Relaxed structures: TiPt2S2Se4

In TiPt2S2Se4, every Ti atom was replaced by Nb or W. Each began in the structure of TiPt2S2Se4, and the atoms and the lattice relaxed within its symmetry.

TiPt2S2Se4 (P3m1), relaxed in r2SCAN+rVV10 (our DFT code):
{"group": "P3m1", "cell": {"a": 3.621, "c": 16.539}, "sites": [["Pt", "1a", 0, 0, 0.3458], ["Pt", "1a", 0, 0, 0.6575], ["S", "1b", "1/3", "2/3", 0.4187], ["S", "1c", "2/3", "1/3", 0.9168], ["Se", "1b", "1/3", "2/3", 0.0867], ["Se", "1b", "1/3", "2/3", 0.7401], ["Se", "1c", "2/3", "1/3", 0.2644], ["Se", "1c", "2/3", "1/3", 0.5761], ["Ti", "1a", 0, 0, 0.9939]]}

TiPt2S2Se4 (P3m1), relaxed in LDA (VASP):
{"group": "P3m1", "cell": {"a": 3.608, "c": 15.264}, "sites": [["Pt", "1a", 0, 0, 0.3463], ["Pt", "1a", 0, 0, 0.655], ["S", "1b", "1/3", "2/3", 0.4237], ["S", "1c", "2/3", "1/3", 0.913], ["Se", "1b", "1/3", "2/3", 0.0953], ["Se", "1b", "1/3", "2/3", 0.7435], ["Se", "1c", "2/3", "1/3", 0.2591], ["Se", "1c", "2/3", "1/3", 0.5683], ["Ti", "1a", 0, 0, 0.9957]]}

TiPt2S2Se4 (P3m1), relaxed in vdW-DF-cx (SIESTA):
{"group": "P3m1", "cell": {"a": 3.618, "c": 16.003}, "sites": [["Pt", "1a", 0, 0, 0.3469], ["Pt", "1a", 0, 0, 0.6567], ["S", "1b", "1/3", "2/3", 0.4223], ["S", "1c", "2/3", "1/3", 0.914], ["Se", "1b", "1/3", "2/3", 0.091], ["Se", "1b", "1/3", "2/3", 0.7444], ["Se", "1c", "2/3", "1/3", 0.2599], ["Se", "1c", "2/3", "1/3", 0.5704], ["Ti", "1a", 0, 0, 0.9943]]}

NbPt2S2Se4 (P3m1), relaxed in r2SCAN+rVV10 (our DFT code):
{"group": "P3m1", "cell": {"a": 3.599, "c": 16.936}, "sites": [["Nb", "1a", 0, 0, 0.9937], ["Pt", "1a", 0, 0, 0.3457], ["Pt", "1a", 0, 0, 0.659], ["S", "1b", "1/3", "2/3", 0.4177], ["S", "1c", "2/3", "1/3", 0.9103], ["Se", "1b", "1/3", "2/3", 0.0893], ["Se", "1b", "1/3", "2/3", 0.7402], ["Se", "1c", "2/3", "1/3", 0.2656], ["Se", "1c", "2/3", "1/3", 0.5785]]}

NbPt2S2Se4 (P3m1), relaxed in rVV10 (our DFT code):
{"group": "P3m1", "cell": {"a": 3.674, "c": 16.653}, "sites": [["Nb", "1a", 0, 0, 0.9938], ["Pt", "1a", 0, 0, 0.3468], ["Pt", "1a", 0, 0, 0.6574], ["S", "1b", "1/3", "2/3", 0.4211], ["S", "1c", "2/3", "1/3", 0.909], ["Se", "1b", "1/3", "2/3", 0.0923], ["Se", "1b", "1/3", "2/3", 0.7416], ["Se", "1c", "2/3", "1/3", 0.2638], ["Se", "1c", "2/3", "1/3", 0.5742]]}

NbPt2S2Se4 (P3m1), relaxed in LDA (VASP) (doubtful: it relaxed to a cell whose proportions differ from the given one's by over 8%):
{"group": "P3m1", "cell": {"a": 3.592, "c": 15.534}, "sites": [["Nb", "1a", 0, 0, 0.9948], ["Pt", "1a", 0, 0, 0.3497], ["Pt", "1a", 0, 0, 0.6539], ["S", "1b", "1/3", "2/3", 0.4263], ["S", "1c", "2/3", "1/3", 0.9039], ["Se", "1b", "1/3", "2/3", 0.0986], ["Se", "1b", "1/3", "2/3", 0.7415], ["Se", "1c", "2/3", "1/3", 0.2633], ["Se", "1c", "2/3", "1/3", 0.568]]}

NbPt2S2Se4 (P3m1), relaxed in vdW-DF-cx (SIESTA):
{"group": "P3m1", "cell": {"a": 3.596, "c": 16.392}, "sites": [["Nb", "1a", 0, 0, 0.9928], ["Pt", "1a", 0, 0, 0.3503], ["Pt", "1a", 0, 0, 0.6558], ["S", "1b", "1/3", "2/3", 0.4246], ["S", "1c", "2/3", "1/3", 0.9064], ["Se", "1b", "1/3", "2/3", 0.0928], ["Se", "1b", "1/3", "2/3", 0.7423], ["Se", "1c", "2/3", "1/3", 0.2643], ["Se", "1c", "2/3", "1/3", 0.5707]]}

WPt2S2Se4 (P3m1), unstable to distortion according to a learned potential, relaxed in rVV10 (our DFT code):
{"group": "P3m1", "cell": {"a": 3.642, "c": 16.702}, "sites": [["Pt", "1a", 0, 0, 0.3448], ["Pt", "1a", 0, 0, 0.6603], ["S", "1b", "1/3", "2/3", 0.4198], ["S", "1c", "2/3", "1/3", 0.9124], ["Se", "1b", "1/3", "2/3", 0.088], ["Se", "1b", "1/3", "2/3", 0.7453], ["Se", "1c", "2/3", "1/3", 0.2609], ["Se", "1c", "2/3", "1/3", 0.5761], ["W", "1a", 0, 0, 0.9926]]}

WPt2S2Se4 (P3m1), unstable to distortion according to a learned potential, relaxed in LDA (VASP) (doubtful: it relaxed to a cell whose proportions differ from the given one's by over 8%):
{"group": "P3m1", "cell": {"a": 3.563, "c": 15.51}, "sites": [["Pt", "1a", 0, 0, 0.348], ["Pt", "1a", 0, 0, 0.6566], ["S", "1b", "1/3", "2/3", 0.4256], ["S", "1c", "2/3", "1/3", 0.9083], ["Se", "1b", "1/3", "2/3", 0.0932], ["Se", "1b", "1/3", "2/3", 0.7454], ["Se", "1c", "2/3", "1/3", 0.2602], ["Se", "1c", "2/3", "1/3", 0.5694], ["W", "1a", 0, 0, 0.9933]]}

WPt2S2Se4 (P3m1), unstable to distortion according to a learned potential, relaxed in vdW-DF-cx (SIESTA):
{"group": "P3m1", "cell": {"a": 3.557, "c": 16.475}, "sites": [["Pt", "1a", 0, 0, 0.3478], ["Pt", "1a", 0, 0, 0.6593], ["S", "1b", "1/3", "2/3", 0.4231], ["S", "1c", "2/3", "1/3", 0.9093], ["Se", "1b", "1/3", "2/3", 0.0887], ["Se", "1b", "1/3", "2/3", 0.7467], ["Se", "1c", "2/3", "1/3", 0.2607], ["Se", "1c", "2/3", "1/3", 0.573], ["W", "1a", 0, 0, 0.9913]]}
